Computed properties of La2FeAlO6 (C2/m)

The starting structure is that of LaAlO3 (Imma), with 1/2 of the Al replaced by Fe in one ordered arrangement.

We optimised the atoms and lattice with plane-wave PBEsol in Quantum ESPRESSO, keeping the symmetry. We then ran PBE+U (VASP; U = 5.3 eV on Fe d) and LAK (VASP) on the result. For comparison we relaxed it with the machine-learned potential PET-OMat-S.

Computing times, on virtual CPUs of a shared server
Method | k-points | One run
PBEsol (Quantum ESPRESSO) | 7×7×7 | 6.3 min on 8 CPUs
PBE+U (VASP) | 7×7×7 | not given
LAK (VASP) | 7×7×7 | not given
PET-OMat-S | n/a | under 1 s on 1 CPU
One run is the wall time to compute the 10-atom cell from scratch, at fixed geometry with those k-points, plus any analysis of its bands, orbitals and charges, which differs between methods.

The spins were started parallel, and another order may lie lower.

Monoclinic, C2/m (No. 12), with a = 9.421 Å, b = 5.428 Å, c = 5.489 Å, β = 125.5°
O 8j (0.462, 0.244, 0.205), 4i (0.257, 0, 0.686)
Al 2b (0, 1/2, 0)
Fe 2c (0, 0, 1/2)
La 4i (0.250, 0, 0.244)

At 0 K, PET-OMat-S finds it unstable, with imaginary vibration in a supercell of 80 atoms (down to 37i cm⁻¹).

Property | Method and value
Band gap (eV) | PBEsol gives 0.51, PBE+U gives 2.76, LAK gives 1.96
Formation energy (eV/atom) | PBEsol gives −2.923
Spin moment per atom (μB) | PBEsol gives 0.50, PBE+U gives 0.50, LAK gives 0.50
Volume per atom (Å³) | PBEsol gives 11.43, PET-OMat-S gives 11.82
Bulk modulus (GPa) | PET-OMat-S gives 110

In PBEsol the valence edge is mainly O p and Fe d; the conduction edge is mainly Fe d. In VASP, PBEsol gives a band gap of 0.38 eV.